Relaxed structures: TiGaSb

Films of TiGaSb with (100) faces were cut to different thicknesses. Each has the bulk's composition, and bare surfaces. Indices refer to the conventional cell of the ordered crystal (Fdd2). The in-plane lattice was held at the bulk's, and all atoms relaxed.

TiGaSb (Fdd2), relaxed in PBE (Quantum ESPRESSO):
{"group": "Fdd2", "cell": {"a": 5.354, "b": 9.311, "c": 9.057}, "sites": [["Ga", "8a", 0, 0, 0.4268], ["Sb", "8a", 0, 0, 0.0785], ["Ti", "8a", 0, 0, 0.7446]]}

The (100) surface of TiGaSb (Fdd2), 4.0 Å film, relaxed in PBE (Quantum ESPRESSO):
9
Lattice="6.4946 0.001 0 -0.1805 6.4921 0 0 0 15.6746" pbc="T T F"
Sb 2.771 3.071 6.15
Ga 6.469 0.23 6.63
Ti 4.501 4.943 7.347
Ga 4.06 0.836 7.837
Sb 6.081 2.914 7.837
Ti 1.501 4.883 7.837
Ti 1.658 1.391 8.327
Ga 3.387 3.227 9.045
Sb 6.149 6.103 9.525

The (100) surface of TiGaSb (Fdd2), 5.3 Å film, relaxed in PBE (Quantum ESPRESSO):
12
Lattice="6.4946 0.001 0 -0.1805 6.4921 0 0 0 17.012" pbc="T T F"
Sb -0.081 2.922 6.682
Sb 3.166 2.92 6.671
Ga 0.005 0.273 7.101
Ga 3.253 0.278 7.082
Ti 1.486 4.92 8.017
Ti 4.709 4.919 8.016
Ti 1.576 1.674 8.995
Ti 4.799 1.673 8.996
Ga -0.085 3.519 9.911
Ga 3.163 3.524 9.93
Sb -0.171 6.168 10.33
Sb 3.076 6.166 10.341

The (100) surface of TiGaSb (Fdd2), 6.7 Å film, relaxed in PBE (Quantum ESPRESSO):
15
Lattice="6.4946 0.001 0 -0.1805 6.4921 0 0 0 18.3493" pbc="T T F"
Sb 2.705 2.917 6.292
Ga 0.583 0.325 6.618
Ti 4.692 4.864 6.744
Ga 3.461 0.448 7.615
Sb 6.037 2.69 7.737
Ti 1.543 4.772 8.042
Ti 1.81 1.862 9.175
Ga 3.711 3.816 9.175
Sb 5.755 5.919 9.175
Ti 4.728 1.675 10.307
Sb 2.52 6.11 10.612
Ga 0.351 3.472 10.735
Ti 4.731 4.827 11.605
Ga 0.309 0.592 11.732
Sb 2.841 2.786 12.058
